Relaxed structures: PtPd2Ni3Si3

Biaxial strain was applied to PtPd2Ni3Si3 in the (001) plane. Positive strain is tensile. Indices refer to the conventional cell of the ordered crystal (Pm). The atoms and the rest of the lattice relaxed, so that the only stress is the imposed one.

PtPd2Ni3Si3 (Pm), -2% biaxial strain in the (001) plane, relaxed in PBE (Quantum ESPRESSO):
{"group": "Pm", "cell": {"a": 6.16, "b": 3.331, "c": 6.379, "beta": 116.68}, "sites": [["Ni", "1a", 0.0019, 0, 0.7401], ["Ni", "1b", 0.3516, 0.5, 0.933], ["Ni", "1b", 0.9979, 0.5, 0.4057], ["Pd", "1a", 0.7306, 0, 0.0169], ["Pd", "1b", 0.6198, 0.5, 0.6188], ["Pt", "1a", 0.2727, 0, 0.2625], ["Si", "1a", 0.3213, 0, 0.6625], ["Si", "1a", 0.6951, 0, 0.3628], ["Si", "1b", 0.0092, 0.5, 0.9978]]}

PtPd2Ni3Si3 (Pm), -1% biaxial strain in the (001) plane, relaxed in PBE (Quantum ESPRESSO):
{"group": "Pm", "cell": {"a": 6.223, "b": 3.365, "c": 6.339, "beta": 117.45}, "sites": [["Ni", "1a", 0.003, 0, 0.7411], ["Ni", "1b", 0.3533, 0.5, 0.936], ["Ni", "1b", 0.9976, 0.5, 0.406], ["Pd", "1a", 0.7315, 0, 0.0151], ["Pd", "1b", 0.6211, 0.5, 0.6167], ["Pt", "1a", 0.2716, 0, 0.2625], ["Si", "1a", 0.3208, 0, 0.6641], ["Si", "1a", 0.6919, 0, 0.3603], ["Si", "1b", 0.0091, 0.5, 0.9981]]}

PtPd2Ni3Si3 (Pm), +1% biaxial strain in the (001) plane, relaxed in PBE (Quantum ESPRESSO):
{"group": "Pm", "cell": {"a": 6.267, "b": 3.433, "c": 6.349, "beta": 119.0}, "sites": [["Ni", "1a", 0.7423, 0, 0.0042], ["Ni", "1b", 0.4077, 0.5, 0.9995], ["Ni", "1b", 0.9444, 0.5, 0.3575], ["Pd", "1a", 0.0112, 0, 0.7325], ["Pd", "1b", 0.6108, 0.5, 0.6249], ["Pt", "1a", 0.2629, 0, 0.2692], ["Si", "1a", 0.3539, 0, 0.6847], ["Si", "1a", 0.6679, 0, 0.3187], ["Si", "1b", 0.9989, 0.5, 0.0088]]}

PtPd2Ni3Si3 (Pm), +2% biaxial strain in the (001) plane, relaxed in PBE (Quantum ESPRESSO):
{"group": "Pm", "cell": {"a": 6.234, "b": 3.467, "c": 6.342, "beta": 118.7}, "sites": [["Ni", "1a", 0.7381, 0, 0.9961], ["Ni", "1b", 0.4066, 0.5, 0.9969], ["Ni", "1b", 0.5904, 0.5, 0.6399], ["Pd", "1a", 0.2763, 0, 0.2674], ["Pd", "1b", 0.9793, 0.5, 0.3727], ["Pt", "1a", 0.996, 0, 0.7325], ["Si", "1a", 0.3534, 0, 0.6831], ["Si", "1a", 0.6693, 0, 0.3199], ["Si", "1b", 0.9907, 0.5, 0.9914]]}

PtPd2Ni3Si3 (Pm), +2% biaxial strain in the (001) plane, other dimensions held, relaxed in PBE (Quantum ESPRESSO):
{"group": "Pm", "cell": {"a": 6.331, "b": 3.467, "c": 6.412, "beta": 118.7}, "sites": [["Ni", "1a", 0.7439, 0, 0.0045], ["Ni", "1b", 0.4072, 0.5, 0.9989], ["Ni", "1b", 0.9336, 0.5, 0.3509], ["Pd", "1a", 0.0133, 0, 0.7321], ["Pd", "1b", 0.6127, 0.5, 0.6272], ["Pt", "1a", 0.2637, 0, 0.271], ["Si", "1a", 0.3576, 0, 0.6868], ["Si", "1a", 0.6665, 0, 0.3186], ["Si", "1b", 0.0015, 0.5, 0.0101]]}
